Relaxed structures: Mg2Ni

Biaxial strain was applied to Mg2Ni in the (10-10) plane. Positive strain is tensile. The atoms and the rest of the lattice relaxed, so that the only stress is the imposed one.

Mg2Ni (P6222), -2.4% biaxial strain in the (10-10) plane, relaxed in PBEsol:
{"group": "C222", "cell": {"a": 5.021, "b": 9.053, "c": 12.741}, "sites": [["Mg", "4g", 0, 0.1628, 0], ["Mg", "4j", 0, 0.5, 0.1161], ["Mg", "4k", 0.25, 0.25, 0.2167], ["Mg", "4k", 0.25, 0.25, 0.4483], ["Mg", "8l", 0.2476, 0.0849, 0.6667], ["Ni", "2c", 0, 0.5, 0.5], ["Ni", "2d", 0, 0, 0.5], ["Ni", "4i", 0, 0, 0.1667], ["Ni", "4k", 0.25, 0.25, 0.8334]]}

Mg2Ni (P6222), -1.2% biaxial strain in the (10-10) plane, relaxed in PBEsol:
{"group": "C222", "cell": {"a": 5.083, "b": 8.979, "c": 12.898}, "sites": [["Mg", "4g", 0, 0.1636, 0], ["Mg", "4j", 0, 0.5, 0.116], ["Mg", "4k", 0.25, 0.25, 0.217], ["Mg", "4k", 0.25, 0.25, 0.4488], ["Mg", "8l", 0.2471, 0.0835, 0.6667], ["Ni", "2c", 0, 0.5, 0.5], ["Ni", "2d", 0, 0, 0.5], ["Ni", "4i", 0, 0, 0.1667], ["Ni", "4k", 0.25, 0.25, 0.8334]]}

Mg2Ni (P6222), +1.2% biaxial strain in the (10-10) plane, relaxed in PBEsol:
{"group": "C222", "cell": {"a": 5.206, "b": 8.838, "c": 13.211}, "sites": [["Mg", "4g", 0, 0.1652, 0], ["Mg", "4j", 0, 0.5, 0.116], ["Mg", "4k", 0.25, 0.25, 0.2175], ["Mg", "4k", 0.25, 0.25, 0.4499], ["Mg", "8l", 0.2462, 0.081, 0.6666], ["Ni", "2c", 0, 0.5, 0.5], ["Ni", "2d", 0, 0, 0.5], ["Ni", "4i", 0, 0, 0.1667], ["Ni", "4k", 0.25, 0.25, 0.8333]]}

Mg2Ni (P6222), +2.4% biaxial strain in the (10-10) plane, relaxed in PBEsol:
{"group": "C222", "cell": {"a": 5.268, "b": 8.763, "c": 13.368}, "sites": [["Mg", "4g", 0, 0.166, 0], ["Mg", "4j", 0, 0.5, 0.1159], ["Mg", "4k", 0.25, 0.25, 0.2177], ["Mg", "4k", 0.25, 0.25, 0.4503], ["Mg", "8l", 0.2457, 0.0798, 0.6666], ["Ni", "2c", 0, 0.5, 0.5], ["Ni", "2d", 0, 0, 0.5], ["Ni", "4i", 0, 0, 0.1667], ["Ni", "4k", 0.25, 0.25, 0.8332]]}

Mg2Ni (P6222), +2.4% biaxial strain in the (10-10) plane, other dimensions held, relaxed in PBEsol:
{"group": "C222", "cell": {"a": 5.268, "b": 8.91, "c": 13.368}, "sites": [["Mg", "4g", 0, 0.1649, 0], ["Mg", "4j", 0, 0.5, 0.1167], ["Mg", "4k", 0.25, 0.25, 0.2168], ["Mg", "4k", 0.25, 0.25, 0.4508], ["Mg", "8l", 0.2454, 0.0805, 0.6667], ["Ni", "2c", 0, 0.5, 0.5], ["Ni", "2d", 0, 0, 0.5], ["Ni", "4i", 0, 0, 0.1667], ["Ni", "4k", 0.25, 0.25, 0.8333]]}
